Relaxed structures: Mn2ZnC

Films of Mn2ZnC with (11-20) faces were cut to different thicknesses. Each has the bulk's composition, and bare surfaces. Indices refer to the conventional cell of the ordered crystal (R3m). The in-plane lattice was held at the bulk's, and all atoms relaxed.

Mn2ZnC (R3m), spin-polarized, relaxed in r2SCAN (doubtful):
{"group": "R3m", "cell": {"a": 2.855, "c": 19.191}, "sites": [["C", "3a", 0, 0, 0.6111], ["Mn", "3a", 0, 0, 0.0005], ["Mn", "3a", 0, 0, 0.2217], ["Zn", "3a", 0, 0, 0.4444]]}

The (11-20) surface of Mn2ZnC (R3m), 4.2 Å film, spin-polarized, relaxed in PBEsol:
12
Lattice="6.4595 0 0 -1.2131 4.6942 0 0 0 15.7992" pbc="T T F"
C 0.002 4.144 6.464
Zn 4.283 0.302 6.641
Mn 1.916 1.158 6.583
Mn 5.746 2.448 6.617
Mn 0.069 0.006 7.9
C 0.6 1.794 7.9
Zn 3.564 2.757 7.9
Mn 1.136 3.593 7.9
Zn 4.283 0.302 9.158
Mn 1.916 1.158 9.216
Mn 5.746 2.448 9.182
C 0.002 4.144 9.335

The (11-20) surface of Mn2ZnC (R3m), 5.6 Å film, spin-polarized, relaxed in PBEsol:
16
Lattice="6.4595 0 0 -1.2131 4.6942 0 0 0 17.1989" pbc="T T F"
C -0.015 4.141 6.468
Mn 1.922 1.139 6.597
Mn 5.773 2.422 6.61
Zn 4.265 0.339 6.807
Zn 3.584 2.716 7.809
C 0.617 1.802 7.863
Mn 1.159 3.619 7.875
Mn -1.162 4.686 7.874
Mn 1.765 1.272 9.324
Mn -0.555 2.338 9.324
C 0.01 4.149 9.336
Zn 4.19 0.369 9.39
Zn 3.659 2.686 10.392
Mn 6.379 0.075 10.588
Mn 1.316 3.486 10.601
C 0.592 1.794 10.73

The (11-20) surface of Mn2ZnC (R3m), 5.6 Å film, spin-polarized, relaxed in r2SCAN (doubtful):
16
Lattice="6.6053 0.0042 0 -1.2374 4.7884 0 0 0 17.1989" pbc="T T F"
Mn 1.936 1.196 6.443
C 0.031 4.199 6.437
Mn 5.931 2.414 6.454
Zn 4.284 0.447 6.965
Zn 3.677 2.827 7.591
C 0.629 1.809 7.824
Mn 1.226 3.654 7.886
Mn -1.193 4.751 7.875
Mn 1.845 1.259 9.313
Mn -0.574 2.357 9.324
C 0.01 4.203 9.375
Zn 4.296 0.433 9.608
Zn 3.666 2.841 10.234
Mn 6.549 0.02 10.745
C 0.649 1.805 10.762
Mn 1.317 3.59 10.756

The (11-20) surface of Mn2ZnC (R3m), 7.0 Å film, spin-polarized, relaxed in PBEsol:
20
Lattice="6.4595 0 0 -1.2131 4.6942 0 0 0 18.5985" pbc="T T F"
C -0.013 4.15 6.465
Mn 1.935 1.148 6.588
Mn 5.749 2.442 6.603
Zn 4.279 0.303 6.748
C 0.606 1.809 7.845
Mn 0.039 0.001 7.868
Mn 1.179 3.621 7.863
Zn 3.597 2.688 7.951
Zn 4.22 0.305 9.299
Mn 1.764 1.298 9.299
Mn -0.577 2.336 9.299
C 0.014 4.162 9.299
Zn 3.597 2.688 10.647
Mn 0.039 0.001 10.73
Mn 1.179 3.621 10.736
C 0.606 1.809 10.753
Zn 4.279 0.303 11.85
Mn 1.935 1.148 12.011
Mn 5.749 2.442 11.995
C -0.013 4.15 12.134

The (11-20) surface of Mn2ZnC (R3m), 7.0 Å film, spin-polarized, relaxed in r2SCAN (doubtful):
20
Lattice="6.6053 0.0042 0 -1.2374 4.7884 0 0 0 18.5985" pbc="T T F"
C 0.008 4.227 6.42
Mn 1.976 1.213 6.465
Mn 5.874 2.433 6.48
Zn 4.324 0.371 6.757
Mn 0.03 0.001 7.824
C 0.625 1.838 7.805
Mn 1.214 3.686 7.832
Zn 3.689 2.766 7.902
Zn 4.339 0.284 9.299
Mn 1.877 1.295 9.299
Mn -0.598 2.383 9.299
C -0.003 4.236 9.299
Zn 3.689 2.766 10.697
Mn 0.03 0.001 10.774
C 0.625 1.838 10.793
Mn 1.214 3.686 10.767
Zn 4.324 0.371 11.841
Mn 1.976 1.213 12.134
Mn 5.874 2.433 12.118
C 0.008 4.227 12.179

The (11-20) surface of Mn2ZnC (R3m), 8.4 Å film, spin-polarized, relaxed in PBEsol:
24
Lattice="6.4595 0 0 -1.2131 4.6942 0 0 0 19.9981" pbc="T T F"
C -0.012 4.151 6.477
Mn 1.919 1.154 6.597
Mn 5.762 2.438 6.612
Zn 4.262 0.333 6.806
Mn 0.027 0.006 7.864
C 0.611 1.811 7.853
Zn 3.6 2.695 7.934
Mn 1.191 3.622 7.864
Mn 1.801 1.287 9.298
Mn -0.594 2.332 9.302
C 0.006 4.157 9.287
Zn 4.232 0.27 9.39
Zn 3.625 2.617 10.608
C 0.613 1.809 10.711
Mn 1.194 3.634 10.7
Mn -1.201 4.679 10.696
Zn 4.207 0.348 12.064
Mn 1.798 1.275 12.134
Mn -0.58 2.353 12.134
C 0.004 4.158 12.145
Zn 3.655 2.68 13.192
Mn 6.369 0.091 13.386
Mn 1.313 3.501 13.401
C 0.594 1.804 13.521

The (11-20) surface of Mn2ZnC (R3m), 8.4 Å film, spin-polarized, relaxed in r2SCAN (doubtful):
24
Lattice="6.6053 0.0042 0 -1.2374 4.7884 0 0 0 19.9981" pbc="T T F"
Mn 1.951 1.209 6.43
Mn 5.891 2.435 6.446
C 0.006 4.225 6.394
Zn 4.292 0.423 6.863
C 0.62 1.836 7.774
Mn 1.217 3.688 7.824
Mn -1.212 4.781 7.825
Zn 3.686 2.786 7.851
Mn 1.878 1.297 9.25
Mn -0.597 2.365 9.267
C 0.019 4.228 9.284
Zn 4.346 0.274 9.446
Zn 3.727 2.668 10.552
C 0.638 1.834 10.714
Mn 1.26 3.691 10.748
Mn -1.215 4.759 10.732
Zn 4.304 0.392 12.147
Mn 1.835 1.294 12.174
Mn -0.593 2.387 12.173
C 0.001 4.23 12.224
Zn 3.673 2.817 13.135
Mn 6.509 0.041 13.553
C 0.625 1.831 13.604
Mn 1.333 3.604 13.568
